Relaxed structures: MgCdIn4O8

One point defect at a time was put into MgCdIn4O8: O vacancy (next to 1 Cd, 2 In and 1 Mg); In vacancy (4-fold site); O interstitial. The perfect cell has 28 atoms. Its lattice was held, and the atoms relaxed.

A neutral O vacancy (next to 1 Cd, 2 In and 1 Mg) in MgCdIn4O8 (C2/m), 28-atom cell, relaxed in r2SCAN:
27
Lattice="1.8515 -3.2245 5.2086 1.8515 3.2245 5.2086 -9.1433 3.2245 5.1854" pbc="T T T"
In 0.943 1.569 2.694
O 0.102 -0.08 3.833
O -2.758 1.707 3.764
In -1.869 -0.011 4.512
In 0.077 3.179 5.906
O -1.801 0.021 6.61
O 0.97 1.418 6.553
O -1.882 3.235 6.627
O 0.992 -1.569 6.686
O -4.579 1.786 6.696
O -7.248 3.158 6.723
Mg -5.426 3.434 7.674
In -2.719 -1.575 7.802
Mg 0.023 -0.023 7.766
In -2.745 1.627 7.826
In 2.699 1.584 7.757
O -0.896 1.515 8.931
O -3.599 0.01 8.996
O 1.832 -0.015 9.002
O -3.679 3.268 8.975
O -6.375 4.663 9.022
In -5.652 0.176 9.683
Cd -7.15 2.98 10.323
Cd -1.788 0.015 10.388
In -3.589 3.32 11.075
O -2.647 1.611 11.776
O -5.498 3.198 11.894

A neutral O vacancy (next to 1 Cd, 2 In and 1 Mg) in MgCdIn4O8 (C2/m), 28-atom cell, relaxed in PBEsol:
27
Lattice="1.8538 -3.2269 5.1989 1.8538 3.2269 5.1989 -9.1407 3.2269 5.1708" pbc="T T T"
In 0.944 1.572 2.685
O 0.102 -0.074 3.829
O -2.752 1.711 3.756
In -1.875 -0.013 4.502
In 0.087 3.183 5.895
O 0.974 1.42 6.54
O -1.793 0.021 6.599
O -1.878 3.235 6.609
O 0.999 -1.561 6.66
O -4.577 1.786 6.68
O -7.246 3.163 6.701
In 2.705 1.59 7.746
Mg -5.423 3.429 7.66
In -2.714 -1.579 7.786
Mg 0.027 -0.02 7.752
In -2.741 1.626 7.81
O -0.892 1.51 8.917
O -3.592 0.009 8.982
O 1.837 -0.012 8.983
O -3.682 3.267 8.956
O -6.376 4.662 9.002
In -5.651 0.171 9.662
Cd -7.155 3.002 10.303
Cd -1.782 0.01 10.367
In -3.577 3.316 11.054
O -2.639 1.604 11.748
O -5.495 3.202 11.858

A neutral In vacancy (4-fold site) in MgCdIn4O8 (C2/m), 28-atom cell, spin-polarized, relaxed in r2SCAN:
27
Lattice="1.8515 -3.2245 5.2086 1.8515 3.2245 5.2086 -9.1433 3.2245 5.1854" pbc="T T T"
O 0.111 0 3.745
O -2.795 1.693 3.788
In -1.804 0 4.509
Cd -3.661 3.224 5.207
O -1.833 0 6.619
O -4.552 1.719 6.639
O -7.26 3.224 6.602
O -2.007 3.224 6.587
O 1.003 -1.317 6.722
O 1.003 1.317 6.722
In -8.172 1.616 7.774
In -2.719 1.625 7.786
Mg -5.451 3.224 7.812
In -2.719 4.824 7.786
Mg -0.066 0 7.863
O 1.797 0 8.789
O -3.548 0 9.009
O -0.944 1.531 8.997
O -6.387 1.726 8.974
O -3.669 3.224 8.99
O -6.387 4.723 8.974
In -5.525 0 9.721
Cd -7.28 3.224 10.392
In -3.544 3.224 11.063
O -2.701 1.505 11.848
O -5.458 3.224 11.804
In -6.321 1.608 12.983

A neutral In vacancy (4-fold site) in MgCdIn4O8 (C2/m), 28-atom cell, spin-polarized, relaxed in PBEsol:
27
Lattice="1.8538 -3.2269 5.1989 1.8538 3.2269 5.1989 -9.1407 3.2269 5.1708" pbc="T T T"
O 0.113 0 3.755
O -2.786 1.706 3.762
In -1.823 0 4.482
Cd 1.858 0 5.228
Cd -3.659 3.227 5.186
O -1.823 0 6.59
O -4.56 1.723 6.627
O -7.242 3.227 6.61
O -2.017 3.227 6.562
O 1.026 -1.35 6.674
O 1.026 1.35 6.674
Mg -0.044 0 7.804
In -8.176 1.615 7.766
In -2.71 1.631 7.754
Mg -5.445 3.227 7.804
O 1.789 0 8.763
O -3.547 0 8.986
O -0.932 1.521 8.961
O -6.395 1.744 8.996
O -3.668 3.227 8.972
O -6.395 4.71 8.996
In -5.522 0 9.721
In -3.534 3.227 11.04
O -2.707 1.504 11.825
O -5.442 3.227 11.798
In -6.322 1.612 12.964
In -0.856 1.595 12.953

A neutral O interstitial in MgCdIn4O8 (C2/m), 28-atom cell, relaxed in r2SCAN:
29
Lattice="1.8515 -3.2245 5.2086 1.8515 3.2245 5.2086 -9.1433 3.2245 5.1854" pbc="T T T"
O 0.095 0.028 3.838
O -2.72 1.734 3.776
In -1.85 0.026 4.539
O -6.596 3.276 6.05
In 0.167 3.253 5.961
O -8.024 3.249 6.447
O -1.711 0.026 6.605
O -4.439 1.681 6.631
O -1.816 3.25 6.584
O 0.923 -1.417 6.68
O 0.923 1.476 6.683
Mg -5.356 3.253 7.741
In -2.62 -1.595 7.755
Mg 0.019 0.028 7.828
In -2.622 1.646 7.754
In 2.708 -1.554 7.866
In 2.708 1.609 7.869
O -6.404 1.805 8.833
O -6.403 4.705 8.834
O -3.44 0.025 8.867
O -0.87 1.542 8.985
O -3.612 3.25 8.953
O 1.868 0.027 9.073
In -5.451 0.031 9.266
Cd -1.795 0.024 10.401
Cd -7.241 3.255 10.4
In -3.561 3.247 11.04
O -2.583 1.593 11.839
O -5.495 3.253 11.853

A neutral O interstitial in MgCdIn4O8 (C2/m), 28-atom cell, relaxed in PBEsol:
29
Lattice="1.8538 -3.2269 5.1989 1.8538 3.2269 5.1989 -9.1407 3.2269 5.1708" pbc="T T T"
O -2.721 1.739 3.77
O 0.099 0.028 3.853
In -1.855 0.028 4.529
O -6.613 3.256 6
In 0.184 3.255 5.96
O -8.011 3.255 6.464
O -1.705 0.028 6.591
O -4.44 1.688 6.609
O -1.811 3.255 6.561
O 0.93 -1.415 6.67
O 0.93 1.471 6.67
In -2.617 -1.596 7.732
In -2.617 1.652 7.732
Mg -5.364 3.255 7.704
Mg 0.022 0.028 7.818
In 2.709 -1.553 7.869
In 2.709 1.609 7.869
O -3.423 0.028 8.849
O -6.397 1.811 8.818
O -6.397 4.699 8.818
O -3.615 3.255 8.921
O -0.867 1.544 8.969
O 1.86 0.028 9.065
In -5.442 0.028 9.204
Cd -1.786 0.028 10.378
Cd -7.225 3.255 10.384
In -3.558 3.254 11.005
O -2.586 1.595 11.808
O -5.486 3.255 11.836
